Relaxed structures: GaAlO3

In GaAlO3, every Ga atom was replaced by Sc, In or Bi. Each began in the structure of GaAlO3, and the atoms and the lattice relaxed within its symmetry.

GaAlO3 (R-3), relaxed in LDA (ABINIT):
{"group": "R-3", "cell": {"a": 4.827, "c": 13.096}, "sites": [["Al", "6c", 0, 0, 0.1509], ["Ga", "6c", 0, 0, 0.3589], ["O", "18f", 0.0102, 0.3096, 0.7528]]}

InAlO3 (R-3), relaxed in LDA (ABINIT):
{"group": "R-3", "cell": {"a": 5.048, "c": 13.856}, "sites": [["Al", "6c", 0, 0, 0.1543], ["In", "6c", 0, 0, 0.3643], ["O", "18f", 0.018, 0.3845, 0.4243]]}

BiAlO3 (R-3), relaxed in r2SCAN (VASP):
{"group": "R-3", "cell": {"a": 4.981, "c": 20.697}, "sites": [["Al", "6c", 0, 0, 0.1666], ["Bi", "6c", 0, 0, 0.4011], ["O", "18f", 0.0001, 0.3654, 0.4498]]}

BiAlO3 (R-3), relaxed in PBEsol (VASP):
{"group": "R-3", "cell": {"a": 5.009, "c": 19.503}, "sites": [["Al", "6c", 0, 0, 0.1665], ["Bi", "6c", 0, 0, 0.3956], ["O", "18f", 0.0004, 0.6331, 0.4465]]}

BiAlO3 (R-3), relaxed in LDA (ABINIT) (doubtful: it relaxed to a cell whose proportions differ from the given one's by over 8%):
{"group": "R-3", "cell": {"a": 4.961, "c": 18.895}, "sites": [["Al", "6c", 0, 0, 0.1664], ["Bi", "6c", 0, 0, 0.393], ["O", "18f", 0.0005, 0.6318, 0.4455]]}

InAlO3 (R-3), held on the lattice of GaAlO3, relaxed in r2SCAN (VASP):
{"group": "R-3", "cell": {"a": 4.873, "c": 13.256}, "sites": [["Al", "6c", 0, 0, 0.1548], ["In", "6c", 0, 0, 0.367], ["O", "18f", 0.0149, 0.626, 0.4229]]}

InAlO3 (R-3), held on the lattice of GaAlO3, relaxed in PBEsol (VASP):
{"group": "R-3", "cell": {"a": 4.886, "c": 13.259}, "sites": [["Al", "6c", 0, 0, 0.1546], ["In", "6c", 0, 0, 0.3675], ["O", "18f", 0.0156, 0.6261, 0.4226]]}

InAlO3 (R-3), held on the lattice of GaAlO3, relaxed in LDA (ABINIT):
{"group": "R-3", "cell": {"a": 4.827, "c": 13.096}, "sites": [["Al", "6c", 0, 0, 0.1548], ["In", "6c", 0, 0, 0.3678], ["O", "18f", 0.0154, 0.6256, 0.4226]]}
